Relaxed structures: Zn8S7Se

In Zn8S7Se, every Zn atom was replaced by Mg or Cd. Each began in the structure of Zn8S7Se, and the atoms and the lattice relaxed within its symmetry.

Mg8S7Se (P3m1), relaxed in PBE (GPAW):
{"group": "P3m1", "cell": {"a": 4.056, "c": 26.399}, "sites": [["Mg", "1a", 0, 0, 0.377], ["Mg", "1a", 0, 0, 0.7484], ["Mg", "1a", 0, 0, 0.9942], ["Mg", "1b", "1/3", "2/3", 0.1296], ["Mg", "1b", "1/3", "2/3", 0.5008], ["Mg", "1c", "2/3", "1/3", 0.2533], ["Mg", "1c", "2/3", "1/3", 0.6246], ["Mg", "1c", "2/3", "1/3", 0.8713], ["S", "1a", 0, 0, 0.4705], ["S", "1a", 0, 0, 0.8416], ["S", "1b", "1/3", "2/3", 0.223], ["S", "1b", "1/3", "2/3", 0.5943], ["S", "1c", "2/3", "1/3", 0.3468], ["S", "1c", "2/3", "1/3", 0.7181], ["S", "1c", "2/3", "1/3", 0.9646], ["Se", "1a", 0, 0, 0.0924]]}

Cd8S7Se (P3m1), relaxed in PBE (GPAW):
{"group": "P3m1", "cell": {"a": 4.207, "c": 27.476}, "sites": [["Cd", "1a", 0, 0, 0.3769], ["Cd", "1a", 0, 0, 0.7481], ["Cd", "1a", 0, 0, 0.9954], ["Cd", "1b", "1/3", "2/3", 0.1297], ["Cd", "1b", "1/3", "2/3", 0.5006], ["Cd", "1c", "2/3", "1/3", 0.2532], ["Cd", "1c", "2/3", "1/3", 0.6243], ["Cd", "1c", "2/3", "1/3", 0.8718], ["S", "1a", 0, 0, 0.4702], ["S", "1a", 0, 0, 0.8414], ["S", "1b", "1/3", "2/3", 0.2228], ["S", "1b", "1/3", "2/3", 0.594], ["S", "1c", "2/3", "1/3", 0.3465], ["S", "1c", "2/3", "1/3", 0.7177], ["S", "1c", "2/3", "1/3", 0.9651], ["Se", "1a", 0, 0, 0.0927]]}
